Ir3Ni2GeSi4 (Amm2)

This crystal was modelled from Co3Ni2GeSi4 (Amm2; itself made from CoSi by substitution) by replacing Co by Ir.

How was it computed?
r2SCAN: meta-GGA DFT (VASP), gave the structure
PBEsol: plane-wave DFT (VASP), relaxed for itself

Computing times, on virtual CPUs of a shared Intel Xeon server
Method | k-points | One run
r2SCAN (VASP) | 11×8×8 | not given
r2SCAN (GPAW) | 11×8×8 | 26 min on 8 CPUs
PBEsol (VASP) | 11×8×8 | not given
One run is the wall time to compute the 10-atom cell from scratch, at fixed geometry with those k-points, plus any analysis of its bands, orbitals and charges, which differs between methods.

An atom moved by 1.0 Å as the cell relaxed, so its bonds may not be those that it was built with. The cell's proportions changed by 45% as it relaxed. A machine-learned potential finds that this structure, once disturbed, distorts and gains at least 106 meV per atom. The properties listed below are for a state with no moment on Ni. The density of states is a broadened average over interpolated bands, and can be 20% or more from the value at the Fermi level itself.

Where are the atoms?
{"space_group": "Amm2 (No. 38)", "abc_angstrom": [2.783, 3.646, 27.705], "angles": [90, 90, 90], "sites": [["Si", "2b", 0.5, 0, 0.502], ["Si", "2b", 0.5, 0, 0.8934], ["Si", "2b", 0.5, 0, 0.3109], ["Si", "2b", 0.5, 0, 0.1104], ["Ir", "2a", 0, 0, 0.9664], ["Ir", "2a", 0, 0, 0.2407], ["Ir", "2a", 0, 0, 0.5745], ["Ni", "2a", 0, 0, 0.3833], ["Ni", "2a", 0, 0, 0.8216], ["Ge", "2b", 0.5, 0, 0.6969]]}

What does the calculation predict?
Property | Method and value
Formation energy (eV/atom) | r2SCAN gives −0.305, PBEsol gives −0.364
Volume per atom (Å³) | r2SCAN gives 14.06, PBEsol gives 13.77
Density of states at E_F (states/eV per atom) | r2SCAN gives 0.43, PBEsol gives 0.45

It has no band gap in r2SCAN, and the states at the Fermi level are mainly Ir d and Ni d. GAM in the program VASP has no result, as it relaxes the crystal to another structure. The machine-learned potential PET-OMat-S has no result, as it relaxes the parent to another structure.